Relaxed structures: Nb4AlC3

A uniaxial stress strained Nb4AlC3 along [1-100]. Positive strain is tensile. Indices refer to the conventional cell of the ordered crystal (P63/mmc). The atoms and the rest of the lattice relaxed, so that the only stress is the imposed one.

Nb4AlC3 (P63/mmc), relaxed in PBEsol (VASP):
{"group": "P6_3/mmc", "cell": {"a": 3.12, "c": 24.125}, "sites": [["Al", "2c", "1/3", "2/3", 0.25], ["C", "2a", 0, 0, 0], ["C", "4f", "1/3", "2/3", 0.6083], ["Nb", "4e", 0, 0, 0.1568], ["Nb", "4f", "1/3", "2/3", 0.055]]}

Nb4AlC3 (P63/mmc), -1.5% uniaxial strain along [1-100], relaxed in PBEsol (VASP):
{"group": "Cmcm", "cell": {"a": 3.13, "b": 5.323, "c": 24.234}, "sites": [["Al", "4c", 0, 0.3395, 0.75], ["C", "4a", 0, 0, 0], ["C", "8f", 0, 0.3311, 0.1082], ["Nb", "8f", 0, 0.0032, 0.6568], ["Nb", "8f", 0, 0.3346, 0.555]]}

Nb4AlC3 (P63/mmc), -0.75% uniaxial strain along [1-100], relaxed in PBEsol (VASP):
{"group": "Cmcm", "cell": {"a": 3.125, "b": 5.363, "c": 24.18}, "sites": [["Al", "4c", 0, 0.3363, 0.75], ["C", "4a", 0, 0, 0], ["C", "8f", 0, 0.3323, 0.1082], ["Nb", "8f", 0, 0.0015, 0.6568], ["Nb", "8f", 0, 0.3339, 0.555]]}

Nb4AlC3 (P63/mmc), +0.75% uniaxial strain along [1-100], relaxed in PBEsol (VASP):
{"group": "Cmcm", "cell": {"a": 3.115, "b": 5.444, "c": 24.069}, "sites": [["Al", "4c", 0, 0.3306, 0.25], ["C", "4a", 0, 0, 0], ["C", "8f", 0, 0.3343, 0.6083], ["Nb", "8f", 0, 0.0013, 0.6569], ["Nb", "8f", 0, 0.3328, 0.0551]]}

Nb4AlC3 (P63/mmc), +1.5% uniaxial strain along [1-100], relaxed in PBEsol (VASP):
{"group": "Cmcm", "cell": {"a": 3.111, "b": 5.485, "c": 24.013}, "sites": [["Al", "4c", 0, 0.3281, 0.25], ["C", "4a", 0, 0, 0], ["C", "8f", 0, 0.3351, 0.6084], ["Nb", "8f", 0, 0.0025, 0.6569], ["Nb", "8f", 0, 0.3323, 0.0551]]}

Nb4AlC3 (P63/mmc), +1.5% uniaxial strain along [1-100], other dimensions held, relaxed in PBEsol (VASP):
{"group": "Cmcm", "cell": {"a": 3.12, "b": 5.485, "c": 24.125}, "sites": [["Al", "4c", 0, 0.329, 0.25], ["C", "4a", 0, 0, 0], ["C", "8f", 0, 0.3348, 0.6082], ["Nb", "8f", 0, 0.0021, 0.6565], ["Nb", "8f", 0, 0.3325, 0.055]]}
